Relaxed structures: PbZn3S3Te

In PbZn3S3Te, every Pb atom was replaced by Mg or Hg. Each began in the structure of PbZn3S3Te, and the atoms and the lattice relaxed within its symmetry.

MgZn3S3Te (R3m), relaxed in PBEsol (VASP):
{"group": "R3m", "cell": {"a": 3.935, "c": 39.517}, "sites": [["Mg", "3a", 0, 0, 0.4916], ["S", "3a", 0, 0, 0.4298], ["S", "3a", 0, 0, 0.6864], ["S", "3a", 0, 0, 0.9432], ["Te", "3a", 0, 0, 0.193], ["Zn", "3a", 0, 0, 0.002], ["Zn", "3a", 0, 0, 0.2589], ["Zn", "3a", 0, 0, 0.7451]]}

HgZn3S3Te (R3m), relaxed in PBEsol (VASP):
{"group": "R3m", "cell": {"a": 3.949, "c": 40.13}, "sites": [["Hg", "3a", 0, 0, 0.4899], ["S", "3a", 0, 0, 0.4281], ["S", "3a", 0, 0, 0.6862], ["S", "3a", 0, 0, 0.9442], ["Te", "3a", 0, 0, 0.1948], ["Zn", "3a", 0, 0, 0.0022], ["Zn", "3a", 0, 0, 0.2604], ["Zn", "3a", 0, 0, 0.7442]]}

HgZn3S3Te (R3m), held on the lattice of PbZn3S3Te, relaxed in r2SCAN (VASP):
{"group": "R3m", "cell": {"a": 3.923, "c": 43.676}, "sites": [["Hg", "3a", 0, 0, 0.5112], ["S", "3a", 0, 0, 0.0544], ["S", "3a", 0, 0, 0.3129], ["S", "3a", 0, 0, 0.5715], ["Te", "3a", 0, 0, 0.8048], ["Zn", "3a", 0, 0, 0.257], ["Zn", "3a", 0, 0, 0.7397], ["Zn", "3a", 0, 0, 0.9984]]}

HgZn3S3Te (R3m), held on the lattice of PbZn3S3Te, relaxed in PBEsol (VASP):
{"group": "R3m", "cell": {"a": 3.887, "c": 43.327}, "sites": [["Hg", "3a", 0, 0, 0.4884], ["S", "3a", 0, 0, 0.4285], ["S", "3a", 0, 0, 0.6872], ["S", "3a", 0, 0, 0.9456], ["Te", "3a", 0, 0, 0.1955], ["Zn", "3a", 0, 0, 0.0016], ["Zn", "3a", 0, 0, 0.2604], ["Zn", "3a", 0, 0, 0.7428]]}
